Relaxed structures: NaAg4Bi2

In NaAg4Bi2, every Ag atom was replaced by Cu, Zn or Au. Each began in the structure of NaAg4Bi2, and the atoms and the lattice relaxed within its symmetry.

NaZn4Bi2 (R-3m), held on the lattice of NaAg4Bi2, relaxed in PBEsol (GPAW):
{"group": "R-3m", "cell": {"a": 4.717, "c": 24.741}, "sites": [["Bi", "6c", 0, 0, 0.2527], ["Na", "3a", 0, 0, 0], ["Zn", "6c", 0, 0, 0.137], ["Zn", "6c", 0, 0, 0.4501]]}
